InScGaB2N5 (Cm)

InScGaB2N5 was built from InGa2Al2N5 (Imm2; itself made from AlN by substitution) by replacing 50% of the Ga by Sc in an ordered pattern, then replacing Al by B.

How was it computed?
r2SCAN: meta-GGA DFT (our DFT code), gave the structure
G0W0@r2SCAN: many-body GW (VASP), at the r2SCAN geometry
PBEsol: plane-wave DFT (our DFT code), relaxed for itself

Computing times, on virtual CPUs of a shared Intel Xeon server
Method | k-points | One run
r2SCAN (our DFT code) | 8×6×8 | 3 min on 2 CPUs
PBEsol (our DFT code) | 8×6×8 | 2.9 min on 1 CPU
r2SCAN+D3(BJ) (our DFT code) | 8×6×8 | 1.7 min on 2 CPUs
HSE06 (our DFT code) | 5×4×5 | 5.5 min on 1 CPU
G0W0@r2SCAN (VASP) | 5×3×5 | not given
evGW@r2SCAN (VASP) | 3×2×3 | not given
RPA@r2SCAN (VASP) | n/a | not given
One run is the wall time to compute the 10-atom cell from scratch, at fixed geometry with those k-points, plus any analysis of its bands, orbitals and charges, which differs between methods. The RPA's time for a cell covers about twenty starts of its program, on the primitive cell and several k-meshes, which count as one run.

A machine-learned potential finds that this structure, once disturbed, distorts and gains at least 235 meV per atom. The G0W0@r2SCAN gap is rough, as its basis and k-mesh aren't fully converged.

Where are the atoms?
The crystal is monoclinic (Cm). Its primitive cell in extended XYZ format, in Å:
10
Lattice="-3.0017 0 0 0 -0.082 -4.5648 1.5008 -7.3557 -2.4279" pbc="T T T"
N -1.501 -2.662 -3.236
N 0 -1.554 -1.397
N 0 -7.4 -5.429
N -1.501 -5.749 -3.889
N 0 -4.836 -5.831
B -1.501 -1.43 -2.294
B 0 -5.986 -4.807
Sc 0 -3.124 -4.566
Ga -1.501 -4.445 -2.403
In -1.501 -7.421 -6.964

What does the calculation predict?
Method | Band gap (eV) | Formation energy (eV/atom) | Volume per atom (Å³) | Harmonic-mean electron mass (m_e)
r2SCAN | 1.86 | −0.641 | 10.02 | 0.485
G0W0@r2SCAN | 2.64 | n/a | n/a | n/a
PBEsol | 1.47 | −0.616 | 9.92 | 0.480

In r2SCAN the gap is nearly direct; the valence edge is mainly N p. evGW@r2SCAN tends to overestimate gaps. The self-consistent evGW@r2SCAN in the program VASP gives a band gap of 2.85 eV.

What is known of its stability?
At 0 K, r2SCAN finds it unstable, with imaginary vibration at the zone centre (down to 275i cm⁻¹). The RPA's numerical error is about 5 meV per atom in a crystal with a clear gap and 15 in one without, or at times three times that, so it doesn't resolve smaller differences. In RPA@r2SCAN (VASP), at the r2SCAN geometry, this crystal's formation energy from the elements is −0.571 eV/atom.